Relaxed structures: NaN3

In NaN3, every Na atom was replaced by Li or K. Each began in the structure of NaN3, and the atoms and the lattice relaxed within its symmetry.

NaN3 (R-3m), relaxed in LDA (GPAW):
{"group": "R-3m", "cell": {"a": 3.495, "c": 15.141}, "sites": [["N", "3b", 0, 0, 0.5], ["N", "6c", 0, 0, 0.4226], ["Na", "3a", 0, 0, 0]]}

NaN3 (R-3m), relaxed in MS1 (VASP):
{"group": "R-3m", "cell": {"a": 3.646, "c": 15.209}, "sites": [["N", "3b", 0, 0, 0.5], ["N", "6c", 0, 0, 0.4222], ["Na", "3a", 0, 0, 0]]}

NaN3 (R-3m), relaxed in r2SCAN+D4 (VASP):
{"group": "R-3m", "cell": {"a": 3.568, "c": 15.235}, "sites": [["N", "3b", 0, 0, 0.5], ["N", "6c", 0, 0, 0.4226], ["Na", "3a", 0, 0, 0]]}

NaN3 (R-3m), relaxed in BLYP+D3(BJ) (SIESTA):
{"group": "R-3m", "cell": {"a": 3.571, "c": 15.452}, "sites": [["N", "3b", 0, 0, 0.5], ["N", "6c", 0, 0, 0.4215], ["Na", "3a", 0, 0, 0]]}

LiN3 (R-3m), relaxed in LDA (GPAW):
{"group": "R-3m", "cell": {"a": 3.165, "c": 14.169}, "sites": [["Li", "3a", 0, 0, 0], ["N", "3b", 0, 0, 0.5], ["N", "6c", 0, 0, 0.4174]]}

LiN3 (R-3m), relaxed in MS1 (VASP):
{"group": "R-3m", "cell": {"a": 3.282, "c": 14.274}, "sites": [["Li", "3a", 0, 0, 0], ["N", "3b", 0, 0, 0.5], ["N", "6c", 0, 0, 0.4172]]}

LiN3 (R-3m), relaxed in r2SCAN+D4 (VASP):
{"group": "R-3m", "cell": {"a": 3.218, "c": 14.272}, "sites": [["Li", "3a", 0, 0, 0], ["N", "3b", 0, 0, 0.5], ["N", "6c", 0, 0, 0.4175]]}

LiN3 (R-3m), relaxed in BLYP+D3(BJ) (SIESTA):
{"group": "R-3m", "cell": {"a": 3.218, "c": 14.45}, "sites": [["Li", "3a", 0, 0, 0], ["N", "3b", 0, 0, 0.5], ["N", "6c", 0, 0, 0.4162]]}

KN3 (R-3m), relaxed in LDA (GPAW):
{"group": "R-3m", "cell": {"a": 3.975, "c": 16.062}, "sites": [["K", "3a", 0, 0, 0], ["N", "3b", 0, 0, 0.5], ["N", "6c", 0, 0, 0.4269]]}

KN3 (R-3m), relaxed in MS1 (VASP):
{"group": "R-3m", "cell": {"a": 4.219, "c": 16.293}, "sites": [["K", "3a", 0, 0, 0], ["N", "3b", 0, 0, 0.5], ["N", "6c", 0, 0, 0.4273]]}

KN3 (R-3m), relaxed in r2SCAN+D4 (VASP):
{"group": "R-3m", "cell": {"a": 4.112, "c": 16.314}, "sites": [["K", "3a", 0, 0, 0], ["N", "3b", 0, 0, 0.5], ["N", "6c", 0, 0, 0.4276]]}

KN3 (R-3m), relaxed in BLYP+D3(BJ) (SIESTA):
{"group": "R-3m", "cell": {"a": 4.14, "c": 16.063}, "sites": [["K", "3a", 0, 0, 0], ["N", "3b", 0, 0, 0.5], ["N", "6c", 0, 0, 0.4243]]}
